Relaxed structures: GaS

One point defect at a time was put into GaS: S vacancy; Ga vacancy. The perfect cell has 64 atoms. Its lattice was held, and the atoms relaxed.

GaS (Pnnm), relaxed in r2SCAN+rVV10 (doubtful: it relaxed to a cell whose proportions differ from the given one's by over 8%):
{"group": "Pnnm", "cell": {"a": 4.982, "b": 9.436, "c": 3.638}, "sites": [["Ga", "4g", 0.0957, 0.1206, 0.5], ["S", "4g", 0.1245, 0.6621, 0.5]]}

A neutral S vacancy in GaS (Pnnm), 64-atom cell, relaxed in r2SCAN:
63
Lattice="0 9.1317 7.3061 0 -9.1317 7.3061 10.9592 0 7.3061" pbc="T T T"
Ga 0.423 1.132 3.648
S 0.969 -3.04 3.796
S 1.844 1.499 5.449
S 3.668 -1.548 5.536
Ga 3.143 3.433 5.47
Ga 2.187 -3.359 5.833
Ga 0.397 -7.948 7.306
S 6.433 -3.022 7.306
Ga 5.07 -1.109 7.306
Ga 0.547 1.012 7.306
Ga 5.905 1.194 7.306
S 4.521 3.08 7.306
S 0.914 6.107 7.306
Ga 2.187 -3.359 8.78
S 1.796 -7.611 9.12
Ga 3.107 -5.685 9.069
Ga 7.804 -3.437 9.123
S 3.668 -1.548 9.077
S 7.268 1.568 9.142
Ga 3.143 3.433 9.143
Ga 8.654 3.451 9.143
S 3.648 7.601 9.148
S 9.164 -1.535 9.154
S 1.844 1.499 9.163
Ga 2.269 5.715 9.186
S 0.969 -3.04 10.816
S 4.504 -6.003 10.919
Ga 5.002 -1.127 10.932
Ga 5.849 -7.932 10.962
S 6.449 -2.98 10.96
Ga 10.552 -1.18 10.979
Ga 0.423 1.132 10.964
Ga 5.849 1.2 10.956
S 10.033 3.04 10.965
S 4.504 3.128 10.999
S 6.449 6.152 10.959
Ga 5.002 8.005 10.986
Ga 2.269 -3.416 12.732
S 7.268 -7.564 12.777
Ga 8.654 -5.681 12.775
Ga 7.803 -3.38 12.787
S 3.648 -1.531 12.77
S 1.796 1.521 12.798
S 7.268 1.477 12.77
Ga 3.107 3.446 12.85
Ga 8.656 3.369 12.801
Ga 7.804 5.695 12.796
S 9.164 7.597 12.765
S 9.307 -1.589 12.886
S 10.07 -5.977 14.612
S 6.417 -3.024 14.612
Ga 10.882 -1.434 14.612
Ga 5.014 -1.155 14.612
Ga 5.893 1.136 14.612
S 10.029 2.884 14.612
S 4.559 3.056 14.612
Ga 10.509 8.001 14.612
S 9.307 -1.589 16.339
Ga 7.803 -3.38 16.437
Ga 8.656 3.369 16.423
S 7.268 1.477 16.454
Ga 10.552 -1.18 18.246
S 10.033 3.04 18.259

A neutral S vacancy in GaS (Pnnm), 64-atom cell, relaxed in PBEsol:
63
Lattice="0 9.2921 7.2645 0 -9.2921 7.2645 10.4142 0 7.2645" pbc="T T T"
Ga 0.438 1.133 3.63
S 0.793 -3.137 3.767
S 1.881 1.495 5.416
Ga 3.015 3.514 5.443
S 3.347 -1.524 5.505
Ga 2.033 -3.444 5.782
Ga 0.404 -8.099 7.265
S 5.984 -3.108 7.265
Ga 0.007 -1.53 7.265
Ga 4.781 -1.103 7.265
Ga 0.567 0.96 7.265
Ga 5.641 1.195 7.265
S 4.419 3.172 7.265
S 0.727 6.17 7.265
Ga 2.033 -3.444 8.747
Ga 2.982 -5.766 9.015
S 3.347 -1.524 9.024
S 1.827 -7.774 9.065
Ga 7.383 -3.519 9.069
S 8.582 -1.52 9.106
S 1.881 1.495 9.113
S 7.021 1.561 9.093
Ga 3.015 3.514 9.086
Ga 8.25 3.54 9.095
Ga 2.112 5.787 9.126
S 3.326 7.772 9.097
S 0.793 -3.137 10.762
Ga 5.577 -8.089 10.9
S 4.395 -6.072 10.857
S 6.004 -3.069 10.898
Ga 9.991 -1.174 10.921
Ga 4.708 -1.123 10.871
Ga 0.438 1.133 10.899
Ga 5.577 1.203 10.893
S 9.654 3.127 10.904
S 4.395 3.22 10.937
S 6.004 6.223 10.895
Ga 4.708 8.169 10.923
S 7.021 -7.732 12.701
Ga 8.25 -5.752 12.699
Ga 2.112 -3.505 12.667
Ga 7.385 -3.447 12.714
S 3.326 -1.52 12.697
S 1.827 1.518 12.729
S 7.016 1.466 12.696
Ga 8.264 3.445 12.736
Ga 7.383 5.773 12.724
S 8.582 7.772 12.688
S 8.768 -1.582 12.845
Ga 2.982 3.527 12.779
S 9.682 -6.041 14.529
S 5.972 -3.107 14.529
Ga 4.715 -1.151 14.529
Ga 5.626 1.134 14.529
S 9.662 2.956 14.529
S 4.456 3.149 14.529
Ga 9.945 8.17 14.529
S 8.768 -1.582 16.213
Ga 7.385 -3.447 16.344
Ga 8.264 3.445 16.323
S 7.016 1.466 16.362
Ga 9.991 -1.174 18.137
S 9.654 3.127 18.154

A neutral S vacancy in GaS (Pnnm), 64-atom cell, relaxed in r2SCAN+rVV10 (doubtful: it relaxed to a cell whose proportions differ from the given one's by over 8%):
63
Lattice="0 9.4357 7.2766 0 -9.4357 7.2766 9.9631 0 7.2766" pbc="T T T"
Ga 0.468 1.127 3.639
S 0.662 -3.201 3.77
S 1.9 1.525 5.43
S 3.104 -1.531 5.511
Ga 2.944 3.595 5.452
Ga 1.906 -3.521 5.789
Ga 0.433 -8.239 7.277
S 5.628 -3.161 7.277
Ga 4.529 -1.099 7.277
Ga 0.584 0.984 7.277
Ga 5.447 1.178 7.277
S 4.339 3.219 7.277
S 0.601 6.249 7.277
Ga 1.906 -3.521 8.764
Ga 2.911 -5.822 9.036
S 3.104 -1.531 9.042
S 1.844 -7.886 9.081
Ga 7.015 -3.593 9.089
S 8.121 -1.539 9.123
S 1.9 1.525 9.123
S 6.823 1.561 9.105
Ga 2.944 3.595 9.101
Ga 7.924 3.609 9.113
Ga 1.98 5.849 9.143
S 3.068 7.906 9.113
S 0.662 -3.201 10.783
Ga 5.389 -8.252 10.917
S 4.317 -6.178 10.88
S 5.629 -3.128 10.913
Ga 9.521 -1.172 10.943
Ga 4.453 -1.114 10.894
Ga 0.468 1.127 10.914
Ga 5.389 1.184 10.913
S 9.328 3.178 10.923
S 4.317 3.258 10.95
S 5.629 6.307 10.916
Ga 4.453 8.322 10.935
S 6.823 -7.875 12.725
Ga 7.924 -5.827 12.717
Ga 1.98 -3.587 12.687
Ga 6.989 -3.548 12.734
S 3.068 -1.53 12.717
S 6.814 1.482 12.719
S 1.844 1.55 12.748
Ga 7.015 5.843 12.741
S 8.121 7.896 12.707
Ga 7.944 3.53 12.753
Ga 2.911 3.614 12.793
S 8.275 -1.613 12.851
S 9.347 -6.118 14.553
S 5.589 -3.161 14.553
Ga 9.883 -1.485 14.553
Ga 4.449 -1.135 14.553
Ga 5.43 1.124 14.553
S 9.337 3.045 14.553
S 4.368 3.197 14.553
Ga 9.476 8.319 14.553
S 8.275 -1.613 16.255
Ga 6.989 -3.548 16.372
S 6.814 1.482 16.387
Ga 7.944 3.53 16.354
Ga 9.521 -1.172 18.163
S 9.328 3.178 18.184

A neutral Ga vacancy in GaS (Pnnm), 64-atom cell, relaxed in r2SCAN:
63
Lattice="0 9.1317 7.3061 0 -9.1317 7.3061 10.9592 0 7.3061" pbc="T T T"
Ga 0.532 1.221 3.587
S 0.927 -3.064 3.657
Ga 2.298 -3.5 5.498
S 3.644 -1.554 5.476
S 1.825 1.573 5.491
Ga 3.235 3.416 5.466
S 0.921 -3.041 7.306
S 6.39 -3.001 7.306
Ga 4.986 -1.114 7.306
Ga 0.442 1.211 7.306
Ga 5.921 1.163 7.306
S 4.591 3.089 7.306
S 1.122 6.06 7.306
S 1.671 -7.604 9.015
Ga 8.721 3.424 9.049
Ga 3.069 -5.859 9.141
Ga 2.298 -3.5 9.114
S 3.644 -1.554 9.136
S 1.825 1.573 9.121
S 7.274 1.553 9.135
Ga 3.235 3.416 9.147
S 3.664 7.671 9.143
Ga 7.697 -3.455 9.155
S 9.147 -1.514 9.16
Ga 2.416 5.723 9.247
S 4.572 -6.049 10.927
Ga 5.021 -1.097 10.935
Ga 5.902 1.187 10.944
S 6.398 6.135 10.931
Ga 5.902 -7.945 10.975
S 0.927 -3.064 10.956
S 6.398 -2.996 10.988
Ga 10.639 -1.091 10.997
Ga 0.532 1.221 11.025
S 9.997 3.047 10.956
S 4.572 3.083 10.991
Ga 5.021 8.035 10.983
Ga 2.416 -3.409 12.671
S 7.274 -7.579 12.784
Ga 7.817 -3.393 12.789
S 3.664 -1.461 12.775
S 9.195 -1.498 12.773
S 7.271 1.503 12.792
Ga 3.069 3.272 12.778
Ga 8.624 3.396 12.763
Ga 7.697 5.677 12.763
S 9.147 7.618 12.758
Ga 8.721 -5.707 12.87
S 1.671 1.528 12.904
S 10.047 -6.141 14.612
S 6.433 -2.999 14.612
Ga 5.048 -1.108 14.612
Ga 10.558 -1.112 14.612
Ga 5.862 1.204 14.612
S 4.513 3.076 14.612
S 9.998 3.095 14.612
Ga 10.281 7.281 14.612
Ga 7.817 -3.393 16.436
S 7.271 1.503 16.432
S 9.195 -1.498 16.452
Ga 8.624 3.396 16.462
Ga 10.639 -1.091 18.227
S 9.997 3.047 18.268

A neutral Ga vacancy in GaS (Pnnm), 64-atom cell, relaxed in PBEsol:
63
Lattice="0 9.2921 7.2645 0 -9.2921 7.2645 10.4142 0 7.2645" pbc="T T T"
S 0.768 -3.147 3.635
Ga 0.535 1.218 3.574
S 3.326 -1.526 5.443
Ga 3.137 3.509 5.429
Ga 2.163 -3.571 5.466
S 1.863 1.574 5.457
S 0.755 -3.128 7.265
S 5.925 -3.093 7.265
Ga 4.695 -1.102 7.265
Ga 0.455 1.209 7.265
Ga 5.676 1.155 7.265
S 4.508 3.172 7.265
S 0.982 6.058 7.265
S 1.626 -7.729 8.921
Ga 8.338 3.505 8.996
Ga 2.959 -5.926 9.085
Ga 2.163 -3.571 9.063
Ga 7.252 -3.546 9.109
S 3.326 -1.526 9.086
S 8.56 -1.527 9.124
S 7.06 1.532 9.078
S 1.863 1.574 9.072
Ga 3.137 3.509 9.1
S 3.347 7.874 9.091
Ga 2.297 5.817 9.207
Ga 5.666 -8.121 10.916
S 4.478 -6.144 10.852
S 0.768 -3.147 10.895
S 5.928 -3.1 10.938
Ga 4.738 -1.092 10.872
Ga 10.084 -1.097 10.942
Ga 5.666 1.171 10.877
S 4.478 3.148 10.942
S 9.622 3.15 10.902
S 5.928 6.192 10.856
Ga 4.738 8.2 10.921
Ga 0.535 1.218 10.955
Ga 2.297 -3.475 12.587
S 7.06 -7.76 12.715
Ga 7.389 -3.484 12.723
S 8.612 -1.498 12.703
S 3.347 -1.418 12.703
S 7.045 1.485 12.72
Ga 2.959 3.366 12.709
Ga 8.218 3.478 12.694
Ga 7.252 5.746 12.685
S 8.56 7.765 12.67
Ga 8.338 -5.787 12.798
S 1.626 1.563 12.872
S 9.717 -6.188 14.529
S 5.964 -3.097 14.529
Ga 4.764 -1.099 14.529
Ga 10.008 -1.111 14.529
Ga 5.62 1.192 14.529
S 4.417 3.153 14.529
S 9.61 3.176 14.529
Ga 9.692 7.414 14.529
Ga 7.389 -3.484 16.335
S 7.045 1.485 16.338
S 8.612 -1.498 16.355
Ga 8.218 3.478 16.364
Ga 10.084 -1.097 18.116
S 9.622 3.15 18.156

A neutral Ga vacancy in GaS (Pnnm), 64-atom cell, relaxed in r2SCAN+rVV10 (doubtful: it relaxed to a cell whose proportions differ from the given one's by over 8%):
63
Lattice="0 9.4357 7.2766 0 -9.4357 7.2766 9.9631 0 7.2766" pbc="T T T"
S 0.643 -3.191 3.639
Ga 0.553 1.203 3.584
Ga 3.049 3.584 5.439
Ga 2.027 -3.638 5.473
S 3.087 -1.536 5.454
S 1.882 1.583 5.468
S 0.635 -3.165 7.277
S 5.569 -3.152 7.277
Ga 4.451 -1.093 7.277
Ga 5.481 1.148 7.277
Ga 0.482 1.194 7.277
S 4.417 3.221 7.277
S 0.839 6.141 7.277
S 1.678 -7.88 8.965
Ga 8.011 3.585 9.025
Ga 2.879 -5.98 9.097
Ga 2.027 -3.638 9.08
Ga 6.885 -3.635 9.124
S 3.087 -1.536 9.099
S 8.085 -1.545 9.145
S 6.861 1.54 9.092
S 1.882 1.583 9.086
Ga 3.049 3.584 9.114
S 3.11 7.984 9.106
Ga 2.158 5.877 9.215
Ga 5.472 -8.272 10.933
S 4.388 -6.235 10.875
S 0.643 -3.191 10.914
S 5.566 -3.153 10.947
Ga 4.486 -1.08 10.892
Ga 5.472 1.164 10.897
S 9.308 3.208 10.921
S 5.566 6.283 10.883
Ga 4.486 8.356 10.938
Ga 9.599 -1.095 10.964
Ga 0.553 1.203 10.969
S 4.388 3.2 10.954
Ga 2.158 -3.559 12.615
S 6.861 -7.895 12.737
Ga 7.009 -3.57 12.741
S 3.11 -1.452 12.723
S 8.133 -1.526 12.724
S 6.845 1.504 12.74
Ga 2.879 3.456 12.732
Ga 7.911 3.556 12.716
Ga 6.885 5.801 12.706
S 8.085 7.891 12.685
Ga 8.011 -5.85 12.805
S 1.678 1.556 12.865
S 9.384 -6.223 14.553
S 5.597 -3.15 14.553
Ga 4.508 -1.089 14.553
Ga 9.52 -1.104 14.553
Ga 5.428 1.179 14.553
S 4.332 3.201 14.553
S 9.293 3.221 14.553
Ga 9.212 7.619 14.553
Ga 7.009 -3.57 16.365
S 8.133 -1.526 16.382
S 6.845 1.504 16.366
Ga 7.911 3.556 16.39
Ga 9.599 -1.095 18.142
S 9.308 3.208 18.185
